Tetragonal CoAgSn4 from first principles

This crystal was derived from CoAuSn4 (P4/mmm) by replacing Au by Ag.

How was it computed?
We optimised the atoms and lattice with plane-wave r2SCAN in our DFT code, keeping the symmetry. For comparison we relaxed it with PBEsol (our DFT code).

Computing times, on virtual CPUs of a shared AMD EPYC server
Method | k-points | One run
r2SCAN (our DFT code) | 8×8×5 | 45 s on 1 CPU
PBEsol (our DFT code) | 8×8×5 | 24 s on 1 CPU
rMS-RPBEl (VASP) | 8×8×5 | not given
LAK (VASP) | 8×8×5 | not given
HSE06 (our DFT code) | 7×7×4 | 53 s on 4 CPUs
HSEsol (our DFT code) | 7×7×4 | 46 s on 4 CPUs
PBEsol+DMFT (w2dynamics) | 8×8×6 | not given
One run is the wall time to compute the 6-atom cell from scratch, at fixed geometry with those k-points, plus any analysis of its bands, orbitals and charges, which differs between methods. DMFT's k-points and times are for primitive cells, which can have fewer atoms, and one run covers its bands and all the iterations of its loop.

A machine-learned potential finds that this structure, once disturbed, distorts and gains at least 13 meV per atom. The properties listed below are for a state with no moment on Co. The plasma energy is the unscreened one, from the bands' slopes on the Fermi surface, which was sampled on a fine grid of its own, and not on the k-mesh. It is not the plasmon's energy, which is shifted by transitions between bands. Among metals that have been measured, Drude fits to optical data mostly come within 10% of such values for simple and noble metals. They are up to about 40% lower for transition metals and their compounds, and lower still for strongly correlated ones. The mean over directions is a root mean square. The product ρλ of resistivity and mean free path follows from the Fermi surface alone, which was sampled on a fine grid of its own, and not on the k-mesh. It assumes one mean free path λ for all electrons, and gives neither ρ nor λ by itself. The smaller it is, the less resistivity a thin film's or wire's surfaces add. As a guide to real films it is rough: among metals that have been measured, fits to resistivity against thickness match it for some, and are larger for most, at times tenfold. The mean over directions is a harmonic one.

Where are the atoms?
The crystal is tetragonal (P4/mmm). Its primitive cell in POSCAR format:
CoAgSn4
1.0
4.473 0 0
0 4.473 0
0 0 6.7209
Co Sn Ag
1 4 1
Direct
0 0 0
0 0.5 0.2252
0 0.5 0.7748
0.5 0 0.2252
0.5 0 0.7748
0.5 0.5 0.5

What does the calculation predict?
Method | Formation energy (eV/atom) | Volume per atom (Å³) | Drude plasma energy (mean over directions), in eV | Resistivity times mean free path, ρλ (mean over directions), in 10⁻¹⁶ Ω m²
r2SCAN | 0.112 | 22.41 | 5.06 | 13.6
PBEsol | −0.043 | 21.94 | 5.08 | 13.3

It has no band gap in r2SCAN, and the states at the Fermi level are mainly Sn p and Co d. It has none in HSE06 or HSEsol either. LAK in the program VASP disagrees on the formation energy, giving 0.274 eV/atom. Dynamical mean-field theory (PBEsol+DMFT in w2dynamics; U = 7.3 eV and J = 0.88 eV on Co d) describes the paramagnet at 600 K. Such results depend on U and J. The paramagnet is a Fermi liquid. It has a mass enhancement of 1.2 and no large unscreened d moment.

What is known of its stability?
At 0 K, PBEsol finds no imaginary vibration at the zone centre, though the machine-learned potential PET-OMat-S finds it unstable, with imaginary vibration in a supercell of 48 atoms (down to 26i cm⁻¹). In r2SCAN it is unstable against its elements.